Relaxed structures: CaMgRh2Ge2

In CaMgRh2Ge2, every Ca atom was replaced by Sr or Y. Each began in the structure of CaMgRh2Ge2, and the atoms and the lattice relaxed within its symmetry.

CaMgRh2Ge2 (P-3m1), relaxed in PBEsol (our DFT code):
{"group": "P-3m1", "cell": {"a": 4.251, "c": 6.821}, "sites": [["Ca", "1a", 0, 0, 0], ["Ge", "2d", "1/3", "2/3", 0.7281], ["Mg", "1b", 0, 0, 0.5], ["Rh", "2d", "1/3", "2/3", 0.3605]]}

CaMgRh2Ge2 (P-3m1), relaxed in BEEF-vdW (VASP):
{"group": "P-3m1", "cell": {"a": 4.329, "c": 6.966}, "sites": [["Ca", "1a", 0, 0, 0], ["Ge", "2d", "1/3", "2/3", 0.7273], ["Mg", "1b", 0, 0, 0.5], ["Rh", "2d", "1/3", "2/3", 0.3605]]}

CaMgRh2Ge2 (P-3m1), relaxed in AM05 (Quantum ESPRESSO):
{"group": "P-3m1", "cell": {"a": 4.25, "c": 6.819}, "sites": [["Ca", "1a", 0, 0, 0], ["Ge", "2d", "1/3", "2/3", 0.7277], ["Mg", "1b", 0, 0, 0.5], ["Rh", "2d", "1/3", "2/3", 0.3607]]}

CaMgRh2Ge2 (P-3m1), relaxed in r2SCAN+SOC (our DFT code):
{"group": "P-3m1", "cell": {"a": 4.263, "c": 6.946}, "sites": [["Ca", "1a", 0, 0, 0], ["Ge", "2d", "1/3", "2/3", 0.724], ["Mg", "1b", 0, 0, 0.5], ["Rh", "2d", "1/3", "2/3", 0.3628]]}

CaMgRh2Ge2 (P-3m1), relaxed in HSE06 (our DFT code):
{"group": "P-3m1", "cell": {"a": 4.265, "c": 6.936}, "sites": [["Ca", "1a", 0, 0, 0], ["Ge", "2d", "1/3", "2/3", 0.7211], ["Mg", "1b", 0, 0, 0.5], ["Rh", "2d", "1/3", "2/3", 0.3634]]}

CaMgRh2Ge2 (P-3m1), relaxed in LDA (SIESTA):
{"group": "P-3m1", "cell": {"a": 4.232, "c": 6.71}, "sites": [["Ca", "1a", 0, 0, 0], ["Ge", "2d", "1/3", "2/3", 0.7333], ["Mg", "1b", 0, 0, 0.5], ["Rh", "2d", "1/3", "2/3", 0.3591]]}

SrMgRh2Ge2 (P-3m1), relaxed in PBEsol (our DFT code):
{"group": "P-3m1", "cell": {"a": 4.276, "c": 7.202}, "sites": [["Ge", "2d", "1/3", "2/3", 0.7145], ["Mg", "1b", 0, 0, 0.5], ["Rh", "2d", "1/3", "2/3", 0.3686], ["Sr", "1a", 0, 0, 0]]}

SrMgRh2Ge2 (P-3m1), relaxed in BEEF-vdW (VASP):
{"group": "P-3m1", "cell": {"a": 4.357, "c": 7.326}, "sites": [["Ge", "2d", "1/3", "2/3", 0.7145], ["Mg", "1b", 0, 0, 0.5], ["Rh", "2d", "1/3", "2/3", 0.3682], ["Sr", "1a", 0, 0, 0]]}

SrMgRh2Ge2 (P-3m1), relaxed in AM05 (Quantum ESPRESSO):
{"group": "P-3m1", "cell": {"a": 4.274, "c": 7.205}, "sites": [["Ge", "2d", "1/3", "2/3", 0.7139], ["Mg", "1b", 0, 0, 0.5], ["Rh", "2d", "1/3", "2/3", 0.3688], ["Sr", "1a", 0, 0, 0]]}

SrMgRh2Ge2 (P-3m1), relaxed in r2SCAN+SOC (our DFT code):
{"group": "P-3m1", "cell": {"a": 4.292, "c": 7.318}, "sites": [["Ge", "2d", "1/3", "2/3", 0.7112], ["Mg", "1b", 0, 0, 0.5], ["Rh", "2d", "1/3", "2/3", 0.3708], ["Sr", "1a", 0, 0, 0]]}

SrMgRh2Ge2 (P-3m1), relaxed in HSE06 (our DFT code):
{"group": "P-3m1", "cell": {"a": 4.297, "c": 7.282}, "sites": [["Ge", "2d", "1/3", "2/3", 0.7085], ["Mg", "1b", 0, 0, 0.5], ["Rh", "2d", "1/3", "2/3", 0.3704], ["Sr", "1a", 0, 0, 0]]}

SrMgRh2Ge2 (P-3m1), relaxed in LDA (SIESTA):
{"group": "P-3m1", "cell": {"a": 4.257, "c": 7.104}, "sites": [["Ge", "2d", "1/3", "2/3", 0.7184], ["Mg", "1b", 0, 0, 0.5], ["Rh", "2d", "1/3", "2/3", 0.3674], ["Sr", "1a", 0, 0, 0]]}

YMgRh2Ge2 (P-3m1), relaxed in BEEF-vdW (VASP):
{"group": "P-3m1", "cell": {"a": 4.304, "c": 6.674}, "sites": [["Ge", "2d", "1/3", "2/3", 0.7408], ["Mg", "1b", 0, 0, 0.5], ["Rh", "2d", "1/3", "2/3", 0.3528], ["Y", "1a", 0, 0, 0]]}

YMgRh2Ge2 (P-3m1), relaxed in AM05 (Quantum ESPRESSO):
{"group": "P-3m1", "cell": {"a": 4.233, "c": 6.574}, "sites": [["Ge", "2d", "1/3", "2/3", 0.7392], ["Mg", "1b", 0, 0, 0.5], ["Rh", "2d", "1/3", "2/3", 0.3538], ["Y", "1a", 0, 0, 0]]}

YMgRh2Ge2 (P-3m1), relaxed in HSE06 (our DFT code):
{"group": "P-3m1", "cell": {"a": 4.244, "c": 6.666}, "sites": [["Ge", "2d", "1/3", "2/3", 0.7344], ["Mg", "1b", 0, 0, 0.5], ["Rh", "2d", "1/3", "2/3", 0.3568], ["Y", "1a", 0, 0, 0]]}

YMgRh2Ge2 (P-3m1), relaxed in LDA (SIESTA):
{"group": "P-3m1", "cell": {"a": 4.218, "c": 6.522}, "sites": [["Ge", "2d", "1/3", "2/3", 0.7426], ["Mg", "1b", 0, 0, 0.5], ["Rh", "2d", "1/3", "2/3", 0.3534], ["Y", "1a", 0, 0, 0]]}

SrMgRh2Ge2 (P-3m1), held on the lattice of CaMgRh2Ge2, relaxed in r2SCAN (our DFT code):
{"group": "P-3m1", "cell": {"a": 4.263, "c": 6.945}, "sites": [["Ge", "2d", "1/3", "2/3", 0.719], ["Mg", "1b", 0, 0, 0.5], ["Rh", "2d", "1/3", "2/3", 0.3647], ["Sr", "1a", 0, 0, 0]]}

SrMgRh2Ge2 (P-3m1), held on the lattice of CaMgRh2Ge2, relaxed in PBEsol (our DFT code):
{"group": "P-3m1", "cell": {"a": 4.251, "c": 6.822}, "sites": [["Ge", "2d", "1/3", "2/3", 0.7234], ["Mg", "1b", 0, 0, 0.5], ["Rh", "2d", "1/3", "2/3", 0.3626], ["Sr", "1a", 0, 0, 0]]}

SrMgRh2Ge2 (P-3m1), held on the lattice of CaMgRh2Ge2, relaxed in BEEF-vdW (VASP):
{"group": "P-3m1", "cell": {"a": 4.329, "c": 6.964}, "sites": [["Ge", "2d", "1/3", "2/3", 0.7223], ["Mg", "1b", 0, 0, 0.5], ["Rh", "2d", "1/3", "2/3", 0.3625], ["Sr", "1a", 0, 0, 0]]}

SrMgRh2Ge2 (P-3m1), held on the lattice of CaMgRh2Ge2, relaxed in AM05 (Quantum ESPRESSO):
{"group": "P-3m1", "cell": {"a": 4.25, "c": 6.818}, "sites": [["Ge", "2d", "1/3", "2/3", 0.7232], ["Mg", "1b", 0, 0, 0.5], ["Rh", "2d", "1/3", "2/3", 0.3627], ["Sr", "1a", 0, 0, 0]]}

SrMgRh2Ge2 (P-3m1), held on the lattice of CaMgRh2Ge2, relaxed in r2SCAN+SOC (our DFT code):
{"group": "P-3m1", "cell": {"a": 4.263, "c": 6.946}, "sites": [["Ge", "2d", "1/3", "2/3", 0.7192], ["Mg", "1b", 0, 0, 0.5], ["Rh", "2d", "1/3", "2/3", 0.3648], ["Sr", "1a", 0, 0, 0]]}

SrMgRh2Ge2 (P-3m1), held on the lattice of CaMgRh2Ge2, relaxed in HSE06 (our DFT code):
{"group": "P-3m1", "cell": {"a": 4.265, "c": 6.935}, "sites": [["Ge", "2d", "1/3", "2/3", 0.7171], ["Mg", "1b", 0, 0, 0.5], ["Rh", "2d", "1/3", "2/3", 0.3652], ["Sr", "1a", 0, 0, 0]]}

SrMgRh2Ge2 (P-3m1), held on the lattice of CaMgRh2Ge2, relaxed in LDA (SIESTA):
{"group": "P-3m1", "cell": {"a": 4.232, "c": 6.708}, "sites": [["Ge", "2d", "1/3", "2/3", 0.7278], ["Mg", "1b", 0, 0, 0.5], ["Rh", "2d", "1/3", "2/3", 0.3612], ["Sr", "1a", 0, 0, 0]]}
